Relaxed structures: Fe7Ni

In Fe7Ni, one Ni atom in 4 was replaced by Co or Cu. All runs used one cell of 32 atoms, in which the atoms and the lattice relaxed.

Fe7Ni (P4/mmm), spin-polarized, relaxed in PBEsol (doubtful):
{"group": "P4/mmm", "cell": {"a": 4.878, "c": 3.453}, "sites": [["Fe", "1d", 0.5, 0.5, 0.5], ["Fe", "2e", 0, 0.5, 0.5], ["Fe", "4j", 0.2519, 0.2519, 0], ["Ni", "1b", 0, 0, 0.5]]}

Co substituting for Ni in Fe7Ni (P4/mmm), 1 in 4, spin-polarized, relaxed in PBEsol (doubtful):
{"group": "I4/mmm", "cell": {"a": 9.744, "c": 6.904}, "sites": [["Co", "2a", 0, 0, 0], ["Fe", "8h", 0.2499, 0.2499, 0.5], ["Fe", "8i", 0, 0.2488, 0], ["Fe", "8j", 0, 0.2498, 0.5], ["Fe", "16k", 0.126, 0.374, 0.25], ["Fe", "16m", 0.1257, 0.1257, 0.2496], ["Ni", "2b", 0, 0, 0.5], ["Ni", "4c", 0, 0.5, 0]]}

Cu substituting for Ni in Fe7Ni (P4/mmm), 1 in 4, spin-polarized, relaxed in PBEsol (doubtful):
{"group": "I4/mmm", "cell": {"a": 9.777, "c": 6.911}, "sites": [["Cu", "2a", 0, 0, 0], ["Fe", "8h", 0.2497, 0.2497, 0], ["Fe", "8i", 0, 0.2511, 0], ["Fe", "8j", 0, 0.25, 0.5], ["Fe", "16k", 0.1259, 0.3741, 0.25], ["Fe", "16m", 0.1264, 0.1264, 0.2515], ["Ni", "2b", 0, 0, 0.5], ["Ni", "4c", 0, 0.5, 0]]}
